Relaxed structures: Hg3ZnS4

One point defect at a time was put into Hg3ZnS4: Hg vacancy; Zn interstitial. The perfect cell has 32 atoms. Its lattice was held, and the atoms relaxed.

A neutral Hg vacancy in Hg3ZnS4 (P-43m), 32-atom cell, relaxed in r2SCAN:
{"group": "I-42m", "cell": {"a": 11.572, "c": 11.572}, "sites": [["Hg", "2a", 0, 0, 0], ["Hg", "4c", 0, 0.5, 0], ["Hg", "16j", 0.0066, 0.2422, 0.2608], ["S", "8i", 0.1269, 0.1269, 0.3974], ["S", "8i", 0.1318, 0.1318, 0.8784], ["S", "16j", 0.1305, 0.3649, 0.1191], ["Zn", "8i", 0.2499, 0.2499, 0.9972]]}

A neutral Hg vacancy in Hg3ZnS4 (P-43m), 32-atom cell, relaxed in PBEsol:
{"group": "I-42m", "cell": {"a": 11.482, "c": 11.482}, "sites": [["Hg", "2a", 0, 0, 0], ["Hg", "4c", 0, 0.5, 0], ["Hg", "16j", 0.0069, 0.2426, 0.2601], ["S", "8i", 0.1256, 0.1256, 0.3977], ["S", "8i", 0.1315, 0.1315, 0.8781], ["S", "16j", 0.1305, 0.3654, 0.1193], ["Zn", "8i", 0.2497, 0.2497, 0.4966]]}

A neutral Zn interstitial in Hg3ZnS4 (P-43m), 32-atom cell, relaxed in r2SCAN:
33
Lattice="5.7862 5.7862 5.7862 -5.7862 5.7862 5.7862 5.7862 -5.7862 5.7862" pbc="T T T"
S 1.24 1.329 1.336
Hg 2.806 0.039 2.933
Hg -2.839 2.892 2.893
Hg 2.791 2.862 5.745
Zn -0.185 5.782 5.782
Zn 5.603 5.791 5.791
S 4.479 -1.169 6.933
S 7.07 1.373 7.148
S 4.294 4.414 7.148
S 1.285 1.36 7.163
S -1.493 4.422 7.158
S 1.047 7.159 7.171
Hg 8.593 -0.039 8.642
Hg 2.845 0.053 8.641
Hg 5.822 -2.887 8.673
Hg -0.099 2.895 8.679
Hg 5.688 2.893 8.678
Hg 2.85 5.73 8.723
Zn -0.105 8.679 8.679
S -1.381 7.306 10.06
S 7.026 -1.329 10.236
S 4.295 1.372 10.209
S 10.082 1.365 10.201
S 1.285 4.427 10.197
S 7.069 4.412 10.211
S 4.484 6.958 10.423
Zn -0.025 5.953 11.406
Hg 8.594 2.9 11.523
Hg 2.793 2.922 11.613
Hg 2.812 8.668 11.622
Zn 5.761 5.62 11.74
S 4.405 4.267 13.085
S 6.834 4.412 15.976

A neutral Zn interstitial in Hg3ZnS4 (P-43m), 32-atom cell, relaxed in PBEsol:
33
Lattice="5.7408 5.7408 5.7408 -5.7408 5.7408 5.7408 5.7408 -5.7408 5.7408" pbc="T T T"
S 1.245 1.334 1.335
Hg 2.793 0.04 2.896
Hg -2.867 2.87 2.871
S 1.245 4.407 4.406
Hg 2.792 2.846 5.7
Zn -0.184 5.713 5.714
Zn 5.557 5.768 5.767
S 4.438 -1.177 6.918
S 1.281 1.361 7.098
S 7.022 1.358 7.102
S -1.479 4.377 7.101
S 4.261 4.381 7.104
S 1.04 7.095 7.096
Hg 5.745 -2.868 8.609
Hg 2.785 0.043 8.595
Hg 8.534 -0.039 8.586
Hg -0.09 2.872 8.611
Hg 5.648 2.87 8.61
Hg 2.79 5.697 8.632
Zn -0.096 8.612 8.611
S -1.363 7.237 9.986
S 4.263 1.36 10.117
S 10.003 1.365 10.121
S 1.282 4.38 10.125
S 7.022 4.383 10.12
S 1.041 10.127 10.127
S 4.441 6.918 10.304
Zn -0.02 5.891 11.332
Hg 8.526 2.887 11.437
Hg 2.793 2.893 11.522
Hg 2.787 8.592 11.526
Zn 5.721 5.59 11.632
S 4.377 4.245 12.977
